Ta2VCo2Ru (C2/m)

Ta2VCo2Ru was derived from Ta2VFe3 (R-3m) by replacing 66.7% of the Fe by Co in an ordered pattern, then replacing Fe by Ru.

Our DFT code relaxed the cell in r2SCAN, with our DFT code's soft PAW datasets, plane waves to 500 eV, Gaussian smearing of 0.1 eV. A copy was also relaxed with the hybrid HSE06 (our DFT code) and PBEsol (our DFT code).

Computing times, on virtual CPUs of a shared AMD EPYC server
Method | k-points | One run
r2SCAN (our DFT code) | 9×9×9 | 96 s on 1 CPU
PBEsol (our DFT code) | 9×9×9 | 62 s on 1 CPU
r2SCAN+rVV10 (our DFT code) | 9×9×9 | 61 s on 1 CPU
TASK (VASP) | 9×9×9 | not given
HSE06 (our DFT code) | 7×7×7 | 58 s on 4 CPUs
HSEsol (our DFT code) | 7×7×7 | 48 s on 4 CPUs
One run is the wall time to compute the 6-atom cell from scratch, at fixed geometry with those k-points, plus any analysis of its bands, orbitals and charges, which differs between methods.

The properties listed below are for a state with no moment on Co. HSE06 tends to make a metal's bands too wide and its moments too large, so a GGA is often nearer to measurement. The density of states is a broadened average over interpolated bands, and can be 20% or more from the value at the Fermi level itself.

The crystal is monoclinic (C2/m). Its primitive cell in extended XYZ format, in Å:
6
Lattice="2.5237 1.4571 3.8296 -2.4788 1.4149 3.816 -0.0141 -2.8541 3.816" pbc="T T T"
V 0 0 0
Co -0.007 -1.427 1.908
Co -1.239 0.707 1.908
Ru 1.262 0.729 1.915
Ta -0.001 -0.001 4.279
Ta 0.032 0.019 7.182

Formation energy (eV/atom): r2SCAN gives −0.222, HSE06 gives −0.086, PBEsol gives −0.299
Volume per atom (Å³): r2SCAN gives 13.66, HSE06 gives 13.55, PBEsol gives 13.48
Bulk modulus (GPa): HSE06 gives 265, PBEsol gives 265
Density of states at E_F (states/eV per atom): r2SCAN gives 1.01, HSE06 gives 0.67, PBEsol gives 1.04
Shear modulus (GPa): HSE06 gives 109, PBEsol gives 119
Debye temperature from elasticity (K): HSE06 gives 407, PBEsol gives 424

It has no band gap in r2SCAN, and the states at the Fermi level are mainly Co d and Ta d. It has none in HSE06 or HSEsol either.

At 0 K, r2SCAN finds no imaginary vibration at the zone centre.